Relaxed structures: SbGaSe2Te

In a sheet of SbGaSe2Te, every Ga atom was replaced by Al or In. Each began in the structure of SbGaSe2Te, and the atoms and the in-plane lattice relaxed within its symmetry.

A sheet of SbGaSe2Te, unstable to distortion according to a learned potential, relaxed in PBE (VASP):
10
Lattice="7.0141 0 0 0 3.9595 0 0 0 19.9013" pbc="T T F"
Se 0.947 1.98 6.479
Se 4.825 0 6.63
Sb 2.3 0 7.895
Ga 5.816 1.98 7.956
Te 0 0 9.951
Te 3.507 1.98 9.951
Ga 1.198 1.98 11.945
Sb 4.714 0 12.007
Se 2.189 0 13.271
Se 6.067 1.98 13.422

A sheet of SbAlSe2Te, unstable to distortion according to a learned potential, relaxed in PBE (VASP):
10
Lattice="7.0159 0 0 0 3.9516 0 0 0 19.8666" pbc="T T F"
Se 0.861 1.976 6.519
Se 4.838 0 6.69
Sb 2.268 0 7.898
Al 5.798 1.976 7.958
Te 0 0 9.933
Te 3.508 1.976 9.933
Al 1.218 1.976 11.908
Sb 4.748 0 11.969
Se 2.178 0 13.176
Se 6.155 1.976 13.348

A sheet of SbInSe2Te, relaxed in PBE (VASP):
10
Lattice="7.1282 0 0 0 4.1191 0 0 0 20.146" pbc="T T F"
Se 1.158 2.06 6.549
Se 4.794 0 6.606
Sb 2.384 0 8.015
In 5.939 2.06 8
Te 0 0 10.073
Te 3.564 2.06 10.073
Sb 4.745 0 12.131
In 1.189 2.06 12.146
Se 2.334 0 13.54
Se 5.971 2.06 13.597

A sheet of SbAlSe2Te, held on the lattice of SbGaSe2Te, relaxed in PBE (VASP):
10
Lattice="7.0135 0 0 0 3.9594 0 0 0 19.9013" pbc="T T F"
Se 0.864 1.98 6.538
Se 4.839 0 6.709
Sb 2.269 0 7.916
Al 5.797 1.98 7.976
Te 0 0 9.951
Te 3.507 1.98 9.951
Al 1.216 1.98 11.926
Sb 4.744 0 11.985
Se 2.175 0 13.192
Se 6.15 1.98 13.363
